Relaxed structures: Ta2Nb3TiC6

The amount of Cl in Ta2Nb3TiC6 was varied, by putting it in place of one C atom (next to 1 Nb, 4 Ta and 1 Ti) in cells of 24 and 12 atoms. In each cell the atoms and the lattice relaxed.

Cl substituting for C (next to 1 Nb, 4 Ta and 1 Ti) in Ta2Nb3TiC6 (Pm), 8.33% Cl, relaxed in r2SCAN (VASP):
24
Lattice="-3.2005 0.016 -5.5226 -3.2005 -0.016 5.5226 -3.2005 7.8303 -0.019" pbc="T T T"
C -3.201 1.283 -3.685
C -4.796 3.955 -2.754
Nb -3.201 2.586 -1.836
Cl -6.401 6.536 -1.819
C -4.801 1.265 -0.933
C -1.6 1.265 -0.933
Ta -4.605 5.113 -0.818
C -3.201 3.753 -0.029
C -6.401 3.947 -0.021
Ti -3.201 7.805 -0.016
Ti -3.201 0.131 0.186
Nb -4.782 2.587 0.903
Nb -1.619 2.587 0.903
C -7.998 6.556 0.896
C -4.804 6.556 0.896
Nb -3.201 5.088 1.621
C -3.201 1.4 1.814
Nb -6.401 5.234 1.831
Ta -4.617 0.121 2.673
Ta -1.784 0.121 2.673
C -4.805 3.939 2.768
Nb -3.201 2.627 3.651
C -6.401 6.534 3.684
Ta -4.997 5.097 4.704

Cl substituting for C (next to 1 Nb, 4 Ta and 1 Ti) in Ta2Nb3TiC6 (Pm), 8.33% Cl, relaxed in PBEsol (VASP):
24
Lattice="-3.1772 0.0135 -5.4832 -3.1772 -0.0135 5.4832 -3.1772 7.7607 -0.0155" pbc="T T T"
C -3.177 1.272 -3.662
C -4.762 3.914 -2.736
Nb -3.177 2.561 -1.822
Cl -6.354 6.482 -1.794
C -4.769 1.253 -0.921
C -1.586 1.253 -0.921
Ta -4.586 5.074 -0.82
C -3.177 3.736 -0.018
C -6.354 3.907 -0.019
Ti -3.177 7.739 -0.018
Ti -3.177 0.126 0.175
Nb -4.755 2.567 0.899
Nb -1.599 2.567 0.899
C -7.939 6.499 0.886
C -4.769 6.499 0.886
Nb -3.177 5.056 1.631
C -3.177 1.382 1.805
Nb -6.354 5.193 1.819
Ta -4.601 0.107 2.653
Ta -1.754 0.107 2.653
C -4.77 3.9 2.747
Nb -3.177 2.598 3.637
C -6.354 6.478 3.659
Ta -4.946 5.06 4.663

Cl substituting for C (next to 1 Nb, 4 Ta and 1 Ti) in Ta2Nb3TiC6 (Pm), 16.7% Cl, relaxed in r2SCAN (VASP):
12
Lattice="3.2071 0 0 0 0.083 -5.6831 0 7.9746 -0.1135" pbc="T T T"
Ti 0 0.131 -5.469
Nb 1.604 2.679 -4.827
C 1.604 6.767 -4.8
Nb 0 5.244 -4.069
C 0 1.476 -3.852
Ta 1.604 0.395 -3.066
C 1.604 4.118 -2.817
Nb 0 2.728 -1.966
Cl 0 6.68 -1.959
C 1.604 1.286 -1.034
Ta 1.604 5.031 -0.724
C 0 3.837 -0.084

Cl substituting for C (next to 1 Nb, 4 Ta and 1 Ti) in Ta2Nb3TiC6 (Pm), 16.7% Cl, relaxed in PBEsol (VASP):
12
Lattice="3.1744 0 0 0 0.0967 -5.6474 0 7.8907 -0.1333" pbc="T T T"
C 0 3.895 -5.709
Ti 0 0.184 -5.461
Nb 1.587 2.69 -4.757
C 1.587 6.696 -4.827
Nb 0 5.244 -4.055
C 0 1.477 -3.822
Ta 1.587 0.347 -3.058
C 1.587 4.071 -2.831
Cl 0 6.617 -1.958
Nb 0 2.665 -1.934
C 1.587 1.267 -1.017
Ta 1.587 4.978 -0.768
